Crystal record: LaAuAlGa2 (Imm2)

LaAuAlGa2 was built from LaAuInGa2 (Imm2) by replacing In by Al.

How was it computed?
r2SCAN: meta-GGA DFT (our DFT code), gave the structure
HSE06: hybrid DFT (our DFT code), relaxed for itself
PBEsol: plane-wave DFT (our DFT code), relaxed for itself
MACE-MPA-0: machine-learned potential, relaxed for itself

Computing times, on virtual CPUs of a shared AMD EPYC server
Method | k-points | One run
r2SCAN (our DFT code) | 9×9×9 | 76 s on 1 CPU
r2SCAN (VASP) | 9×9×9 | not given
PBEsol (our DFT code) | 9×9×9 | 52 s on 1 CPU
SCAN+rVV10 (VASP) | 9×9×9 | not given
r2SCAN+SOC (our DFT code) | 9×9×9 | 82 s on 2 CPUs
HSE06 (our DFT code) | 9×9×9 | 57 s on 8 CPUs
HISS (our DFT code) | 9×9×9 | 79 s on 8 CPUs
MACE-MPA-0 | n/a | under 1 s on 1 CPU
One run is the wall time to compute the 5-atom cell from scratch, at fixed geometry with those k-points, plus any analysis of its bands, orbitals and charges, which differs between methods.

HSE06 tends to make a metal's bands too wide and its moments too large, so a GGA is often nearer to measurement. The density of states is a broadened average over interpolated bands, and can be 20% or more from the value at the Fermi level itself.

Where are the atoms?
data_LaAuAlGa2
_symmetry_space_group_name_H-M 'Imm2'
_symmetry_Int_Tables_number 44
_cell_length_a 4.324
_cell_length_b 4.362
_cell_length_c 10.884
_cell_angle_alpha 90
_cell_angle_beta 90
_cell_angle_gamma 90
loop_
_atom_site_label
_atom_site_fract_x
_atom_site_fract_y
_atom_site_fract_z
Ga1 0 0 0.5962
Ga2 0 0.5 0.2375
Al1 0.5 0 0.2414
La1 0 0 0.0032
Au1 0 0 0.3631

What is known of its stability?
At 0 K, MACE-MPA-0 finds no imaginary vibration in a supercell of 40 atoms.

What does the calculation predict?
Formation energy (eV/atom): r2SCAN gives −0.752, HSE06 gives −0.760, PBEsol gives −0.709, MACE-MPA-0 gives −0.689
Volume per atom (Å³): r2SCAN gives 20.53, HSE06 gives 20.60, PBEsol gives 20.08, MACE-MPA-0 gives 20.99
Bulk modulus (GPa): MACE-MPA-0 gives 78
Density of states within 0.4 eV of E_F (states/eV per atom): r2SCAN gives 0.26, HSE06 gives 0.21, PBEsol gives 0.28

It has no band gap in r2SCAN. It has none in HSE06 or HISS either.